W6ZnSiTe6 (P-6)

W6ZnSiTe6 was derived from W6CdPbSe6 (P-6; itself made from Mo3InSe3 by substitution) by replacing Pb by Si, then replacing Cd by Zn, then replacing Se by Te.

The geometry is from PBE (VASP, 450 eV cutoff) under symmetry constraints. Values from the machine-learned potential PET-OMAD-S follow a separate relaxation.

Computing times, on virtual CPUs of a shared server
Method | k-points | One run
PBE (VASP) | 5×5×7 | 4.3 min on 2 CPUs
r2SCAN (VASP) | 5×5×7 | 6 min on 4 CPUs
PET-OMAD-S | n/a | under 1 s on 1 CPU
One run is the wall time to compute the 14-atom cell from scratch, at fixed geometry with those k-points, plus any analysis of its bands, orbitals and charges, which differs between methods.

A machine-learned potential finds that this structure, once disturbed, distorts and gains at least 49 meV per atom.

Hexagonal, P-6 (No. 174), with a = 9.180 Å, c = 4.597 Å
Te 3j (0.2520, 0.2730, 0), 3k (0.4256, 0.0671, 1/2)
Zn 1b (0, 0, 1/2)
W 3j (0.1492, 0.5224, 0), 3k (0.2953, 0.4824, 1/2)
Si 1e (2/3, 1/3, 0)

At 0 K, PET-OMAD-S finds it unstable, with imaginary vibration at the zone centre (down to 120i cm⁻¹). In PBE it is unstable against its elements.

Property | PBE | PET-OMAD-S
Formation energy (eV/atom) | 0.188 | 0.179
Volume per atom (Å³) | 23.97 | 22.25

It has no band gap in PBE.